Relaxed structures: TiNbCo8Cu2

In TiNbCo8Cu2, one Cu atom in 6 (next to 12 Co, 3 Cu and 1 Nb) was replaced by Zn or Pd. All runs used one cell of 36 atoms, in which the atoms and the lattice relaxed.

TiNbCo8Cu2 (Cm), spin-polarized, relaxed in r2SCAN (doubtful):
{"group": "Cm", "cell": {"a": 8.117, "b": 4.692, "c": 8.154, "beta": 109.43}, "sites": [["Co", "2a", 0.1869, 0, 0.5614], ["Co", "2a", 0.1875, 0.5, 0.0629], ["Co", "2a", 0.4377, 0.5, 0.308], ["Co", "2a", 0.4379, 0, 0.8173], ["Co", "4b", 0.1852, 0.2477, 0.3082], ["Co", "4b", 0.1901, 0.2481, 0.8177], ["Cu", "2a", 0.0037, 0, 0.0104], ["Cu", "2a", 0.3716, 0, 0.1153], ["Nb", "2a", 0.3832, 0.5, 0.6488], ["Ti", "2a", 0.4908, 0, 0.4743]]}

TiNbCo8Cu2 (Cm), spin-polarized, relaxed in PBEsol:
{"group": "Cm", "cell": {"a": 8.026, "b": 4.634, "c": 7.968, "beta": 109.63}, "sites": [["Co", "2a", 0.0622, 0.5, 0.1857], ["Co", "2a", 0.0623, 0, 0.6889], ["Co", "2a", 0.3124, 0, 0.9372], ["Co", "2a", 0.3125, 0.5, 0.4377], ["Co", "4b", 0.3118, 0.2504, 0.1858], ["Co", "4b", 0.3133, 0.2509, 0.6889], ["Cu", "2a", 0.1288, 0.5, 0.8862], ["Cu", "2a", 0.4958, 0.5, 0.9873], ["Nb", "2a", 0.1186, 0, 0.3558], ["Ti", "2a", 0.0073, 0.5, 0.5218]]}

Zn substituting for Cu (next to 12 Co, 3 Cu and 1 Nb) in TiNbCo8Cu2 (Cm), 1 in 6, spin-polarized, relaxed in r2SCAN (doubtful):
36
Lattice="2.3478 -1.3555 -7.6877 -0.003 -8.1397 0.0003 -7.0446 4.0672 -0.0005" pbc="T T T"
Cu 0 -5.426 -7.608
Cu -2.349 -1.359 -7.608
Zn -4.695 2.711 -7.601
Co -2.343 -4.064 -7.205
Co -4.7 -0.011 -7.205
Co -0.012 0.007 -7.207
Cu -4.698 -2.691 -6.797
Cu -0.022 -2.725 -6.797
Cu -2.328 1.344 -6.799
Co -0.007 -6.77 -5.317
Co -1.165 -4.757 -5.321
Co 1.165 -4.76 -5.313
Co -3.535 -4.75 -5.303
Co -2.342 -2.702 -5.313
Co -3.511 -0.685 -5.322
Co -1.188 -0.682 -5.317
Co 1.18 -0.681 -5.307
Co -4.702 1.364 -5.303
Ti -4.679 -2.697 -4.042
Ti -0.007 -2.739 -4.042
Ti -2.365 1.365 -4.042
Co -0.006 -5.434 -3.371
Co -2.345 -1.351 -3.371
Co -4.707 2.718 -3.364
Nb 0.002 -0.001 -2.754
Nb -2.349 -4.071 -2.689
Nb -4.696 -0.003 -2.69
Co -1.166 -6.098 -1.401
Co -4.695 -4.084 -1.399
Co -0.002 -4.074 -1.418
Co -5.881 -2.028 -1.407
Co -3.52 -2.034 -1.418
Co -1.187 -2.032 -1.406
Co -2.349 -0.014 -1.401
Co -5.859 2.036 -1.399
Co -3.524 2.035 -1.426

Zn substituting for Cu (next to 12 Co, 3 Cu and 1 Nb) in TiNbCo8Cu2 (Cm), 1 in 6, spin-polarized, relaxed in PBEsol:
36
Lattice="2.3193 -1.339 -7.5119 -0.0003 -8.0327 -0.0004 -6.9561 4.0161 0.0007" pbc="T T T"
Cu 0.001 -5.354 -7.42
Cu -2.32 -1.34 -7.419
Zn -4.636 2.677 -7.398
Co -2.314 -4.013 -7.038
Co -4.638 -0.006 -7.038
Co -0.004 0.002 -7.041
Cu -4.638 -2.658 -6.651
Cu -0.017 -2.687 -6.652
Cu -2.3 1.328 -6.649
Co -0.004 -6.688 -5.179
Co -3.477 -4.685 -5.156
Co -1.152 -4.686 -5.177
Co 1.157 -4.694 -5.176
Co -2.312 -2.672 -5.175
Co -3.474 -0.676 -5.176
Co -1.167 -0.669 -5.179
Co 1.159 -0.669 -5.16
Co -4.638 1.336 -5.156
Ti -4.632 -2.673 -3.922
Ti -0.002 -2.685 -3.923
Ti -2.321 1.34 -3.922
Co -0.001 -5.359 -3.29
Co -2.316 -1.337 -3.29
Co -4.64 2.679 -3.286
Nb -2.322 -4.018 -2.672
Nb -4.638 0.003 -2.671
Nb 0.003 -0.002 -2.715
Co -1.158 -6.022 -1.398
Co -4.636 -4.02 -1.393
Co 0 -4.016 -1.402
Co -5.799 -2.006 -1.396
Co -3.479 -2.009 -1.401
Co -1.163 -2.007 -1.397
Co -2.32 -0.003 -1.397
Co -5.793 2.008 -1.393
Co -3.478 2.008 -1.398

Pd substituting for Cu (next to 12 Co, 3 Cu and 1 Nb) in TiNbCo8Cu2 (Cm), 1 in 6, spin-polarized, relaxed in r2SCAN (doubtful):
36
Lattice="2.3378 -1.3497 -7.6998 0.0048 -8.1343 0.0079 -7.0518 4.0713 -0.0157" pbc="T T T"
Cu -0.011 -5.41 -7.626
Cu -2.368 -1.348 -7.634
Pd -4.717 2.723 -7.63
Co -2.354 -4.055 -7.215
Co -4.712 0.003 -7.223
Co -0.019 0.011 -7.216
Cu -4.704 -2.682 -6.823
Cu -0.024 -2.719 -6.815
Cu -2.342 1.352 -6.82
Co -0.008 -6.753 -5.334
Co -3.538 -4.74 -5.305
Co -1.174 -4.742 -5.325
Co 1.151 -4.743 -5.322
Co -2.363 -2.689 -5.329
Co -3.527 -0.676 -5.333
Co -1.203 -0.679 -5.342
Co 1.161 -0.67 -5.299
Co -4.711 1.371 -5.313
Ti -4.712 -2.72 -4.056
Ti 0.005 -2.693 -4.048
Ti -2.325 1.342 -4.043
Co -0.003 -5.421 -3.375
Co -2.353 -1.35 -3.383
Co -4.705 2.716 -3.387
Nb -2.357 -4.047 -2.726
Nb -4.72 0.002 -2.734
Nb -0.009 0.005 -2.703
Co -1.163 -6.087 -1.414
Co -4.685 -4.08 -1.416
Co -0.002 -4.077 -1.4
Co -5.878 -2.02 -1.427
Co -3.517 -2.022 -1.408
Co -1.185 -2.034 -1.42
Co -2.357 -0.013 -1.422
Co -5.856 2.034 -1.424
Co -3.527 2.036 -1.418

Pd substituting for Cu (next to 12 Co, 3 Cu and 1 Nb) in TiNbCo8Cu2 (Cm), 1 in 6, spin-polarized, relaxed in PBEsol:
36
Lattice="2.3202 -1.3396 -7.5277 -0.0006 -8.039 0.0001 -6.9611 4.019 -0.0002" pbc="T T T"
Cu -0.001 -5.361 -7.435
Cu -2.32 -1.339 -7.435
Pd -4.641 2.679 -7.428
Co -2.313 -4.012 -7.053
Co -4.644 -0.012 -7.053
Co -0.007 0.004 -7.049
Cu -4.641 -2.655 -6.674
Cu -0.021 -2.692 -6.674
Cu -2.3 1.328 -6.671
Co -0.004 -6.693 -5.184
Co -3.478 -4.688 -5.164
Co -1.155 -4.69 -5.188
Co 1.155 -4.694 -5.188
Co -2.319 -2.674 -5.188
Co -3.478 -0.675 -5.188
Co -1.167 -0.67 -5.184
Co 1.157 -0.668 -5.16
Co -4.641 1.336 -5.164
Ti -4.642 -2.684 -3.927
Ti 0.003 -2.677 -3.927
Ti -2.323 1.341 -3.926
Co -0.002 -5.354 -3.298
Co -2.326 -1.341 -3.298
Co -4.636 2.676 -3.289
Nb -2.314 -4.016 -2.682
Nb -4.641 -0.008 -2.682
Nb -0.006 0.004 -2.675
Co -1.166 -6.02 -1.413
Co -4.63 -4.02 -1.409
Co 0.001 -4.022 -1.394
Co -5.796 -2.003 -1.417
Co -3.478 -2.01 -1.394
Co -1.164 -2.018 -1.417
Co -2.332 0 -1.413
Co -5.795 1.999 -1.409
Co -3.481 2.01 -1.388
